Tetragonal Pb4SnS3Se2 from first principles

The starting structure is that of Pb4SnS5 (I4/mmm), with 2/5 of the S replaced by Se in one ordered arrangement.

Method
We optimised the atoms and lattice with plane-wave r2SCAN in VASP, keeping the symmetry. For comparison we relaxed it with PBEsol (VASP) and the machine-learned potential MACE-MPA-0.

Computing times, on virtual CPUs of a shared Intel Xeon server
Method | k-points | One run
r2SCAN (VASP) | 6×6×6 | 3.8 min on 2 CPUs
PBEsol (VASP) | 6×6×6 | 3.4 min on 1 CPU
LAK (VASP) | 6×6×6 | 4.8 min on 1 CPU
MACE-MPA-0 | n/a | under 1 s on 1 CPU
One run is the wall time to compute the 10-atom cell from scratch, at fixed geometry with those k-points, plus any analysis of its bands, orbitals and charges, which differs between methods.

A machine-learned potential finds that this structure, once disturbed, distorts and gains at least 8 meV per atom. Spin-orbit coupling is left out of the properties listed below, though the crystal holds Pb. The formation energy's elemental references include the S8 molecule.

Properties
Property | r2SCAN | PBEsol | MACE-MPA-0
Band gap (eV) | 0.36 | n/a | n/a
Formation energy (eV/atom) | −0.608 | −0.513 | −0.519
Volume per atom (Å³) | 27.46 | 26.42 | 28.09
Bulk modulus (GPa) | n/a | 57 | 47
Harmonic-mean electron mass (m_e) | 0.154 | n/a | n/a

In r2SCAN the gap is direct; the valence edge is mainly S p and Sn s; the conduction edge is mainly Pb p and Sn p. LAK in the program VASP disagrees on the band gap, giving 0.66 eV.

Stability
The polar vibrations of monochalcogenides of Ge, Sn or Pb are sensitive to the pseudopotential, the basis and, with a narrow gap or none, the k-mesh. Under one functional, two programs can differ on them by tens of cm⁻¹, and even on whether the cell is stable, so a difference between methods needn't come from the functional. At 0 K, PBEsol finds it unstable, with imaginary vibration at the zone centre (down to 76i cm⁻¹).

Structure
{"space_group": "I4/mmm (No. 139)", "abc_angstrom": [4.269, 4.269, 30.134], "angles": [90, 90, 90], "sites": [["S", "2b", 0, 0, 0.5], ["S", "4e", 0, 0, 0.2994], ["Se", "4e", 0, 0, 0.0987], ["Sn", "2a", 0, 0, 0], ["Pb", "4e", 0, 0, 0.401], ["Pb", "4e", 0, 0, 0.2021]]}